Computed properties of Ni3CoInBi (P-6m2)

Ni3CoInBi was derived from Ni3CuInBi (P-6m2; itself made from Ni2In by substitution) by replacing Cu by Co.

The geometry is from r2SCAN (our DFT code, 500 eV cutoff) under symmetry constraints. Values from the hybrid HSE06 (our DFT code), PBEsol (our DFT code) and the hybrid HISS+SOC (our DFT code) follow a separate relaxation.

Computing times, on virtual CPUs of a shared AMD EPYC server
Method | k-points | One run
r2SCAN (our DFT code) | 9×9×7 | 54 s on 1 CPU
r2SCAN (GPAW) | 9×9×7 | not given
PBEsol (our DFT code) | 9×9×7 | 33 s on 1 CPU
OFR2 (VASP) | 9×9×7 | not given
r2SCAN (our DFT code, second run) | 9×9×7 | 36 s on 1 CPU
HSE06 (our DFT code) | 7×7×6 | 57 s on 4 CPUs
HISS+SOC (our DFT code) | 7×7×6 | 2.8 min on 12 CPUs
RPA@r2SCAN (VASP) | n/a | not given
One run is the wall time to compute the 6-atom cell from scratch, at fixed geometry with those k-points, plus any analysis of its bands, orbitals and charges, which differs between methods. The RPA's time for a cell covers about twenty starts of its program, on the primitive cell and several k-meshes, which count as one run.

The properties listed below are for a state with no moment on Co or Ni. HSE06 tends to make a metal's bands too wide and its moments too large, so a GGA is often nearer to measurement. HISS+SOC tends to make a metal's bands too wide and its moments too large, so a GGA is often nearer to measurement. HISS is a doubly range-separated hybrid on PBE, with exact exchange only at middle range. The density of states is a broadened average over interpolated bands, and can be 20% or more from the value at the Fermi level itself.

Property | Method and value
Formation energy (eV/atom) | r2SCAN gives 0.260, HSE06 gives 0.247, PBEsol gives 0.147
Volume per atom (Å³) | r2SCAN gives 14.18, HSE06 gives 14.04, PBEsol gives 14.00, HISS+SOC gives 13.78
Bulk modulus (GPa) | PBEsol gives 156
Density of states at E_F (states/eV per atom) | r2SCAN gives 0.79, HSE06 gives 0.53, PBEsol gives 0.81, HISS+SOC gives 0.48
Shear modulus (GPa) | PBEsol gives 30
Debye temperature from elasticity (K) | PBEsol gives 233

It has no band gap in r2SCAN, and the states at the Fermi level are mainly Ni d and Co d. It has none in HSE06 or HISS+SOC either.

At 0 K, PBEsol finds no imaginary vibration at the zone centre. In r2SCAN it is unstable against its elements. The RPA's numerical error is about 5 meV per atom in a crystal with a clear gap and 15 in one without, or at times three times that, so it doesn't resolve smaller differences. Its formation energies count from magnetic elements whose own energies can be 0.1 to 0.2 eV per atom off. In RPA@r2SCAN (VASP), at the r2SCAN geometry, this crystal's formation energy from the elements is 0.135 eV/atom.

{"space_group": "P-6m2 (No. 187)", "abc_angstrom": [4.309, 4.309, 5.294], "angles": [90, 90, 120], "sites": [["Ni", "2g", 0, 0, 0.2412], ["Ni", "1c", 0.3333, 0.6667, 0], ["Co", "1f", 0.6667, 0.3333, 0.5], ["In", "1e", 0.6667, 0.3333, 0], ["Bi", "1d", 0.3333, 0.6667, 0.5]]}